Crystal record: ZrMnZn4 (F-43m)

This crystal was built from ZrTiZn4 (F-43m) by replacing Ti by Mn.

How was it computed?
Structure relaxed by r2SCAN in our DFT code. Relaxed separately: the hybrid HSE06 (our DFT code).

Computing times, on virtual CPUs of a shared Intel Xeon server
Method | k-points | One run
r2SCAN (our DFT code) | 10×10×10 | 3.5 min on 2 CPUs
SCAN+rVV10 (VASP) | 10×10×10 | not given
r2SCAN+rVV10 (our DFT code) | 10×10×10 | 2.2 min on 1 CPU
HSE12s (our DFT code) | 8×8×8 | 3.4 min on 12 CPUs
HSE06 (our DFT code) | 8×8×8 | 3.1 min on 8 CPUs
PBEsol+DMFT (w2dynamics) | 14×14×14 | not given
One run is the wall time to compute the 6-atom cell from scratch, at fixed geometry with those k-points, plus any analysis of its bands, orbitals and charges, which differs between methods. DMFT's k-points and times are for primitive cells, which can have fewer atoms, and one run covers its bands and all the iterations of its loop.

r2SCAN tends to overstate a metal's moments. The formation energy's elemental references include antiferromagnetic fcc Mn. HSE06 tends to make a metal's bands too wide and its moments too large, so a GGA is often nearer to measurement. Bulk ZrMnZn4 was computed with parallel spins. At its relaxed geometry under PBEsol, the lower of two antiparallel starts ends about 120 meV per magnetic atom higher, and no other order was tried. That test may not hold for r2SCAN, which finds much larger moments.

Where are the atoms?
The crystal is cubic (F-43m). Its primitive cell in JSON:
{"lattice_angstrom": [[-2.5206, -2.5206, 3.5647], [0.0, -5.0413, 0.0], [2.5206, -2.5206, 3.5647]], "species": ["Mn", "Zn", "Zn", "Zn", "Zn", "Zr"], "fractional": [[0.75, 0.75, 0.75], [0.3757, 0.8729, 0.3757], [0.3757, 0.3757, 0.8729], [0.3757, 0.3757, 0.3757], [0.8729, 0.3757, 0.3757], [0.0, 0.0, 0.0]]}

What does the calculation predict?
Formation energy (eV/atom): r2SCAN gives −0.189, HSE06 gives −0.112
Spin moment per atom (μB): r2SCAN gives 0.21, HSE06 gives 0.22
Volume per atom (Å³): r2SCAN gives 15.10, HSE06 gives 16.03

It has no band gap in r2SCAN. It has none in HSE12s or HSE06 either. The hybrid HSE12s in our DFT code disagrees on the spin moment per atom, giving 0.44 μB. Dynamical mean-field theory (PBEsol+DMFT in w2dynamics; U = 6 eV and J = 0.76 eV on Mn d) describes the paramagnet at 600 K. Such results depend on U and J. The paramagnet is a metal whose carriers scatter strongly off the large moments of Mn, so no mass enhancement is given. It has unscreened d moments of up to 2.0 μB.

What is known of its stability?
At 0 K, r2SCAN finds no imaginary vibration at the zone centre.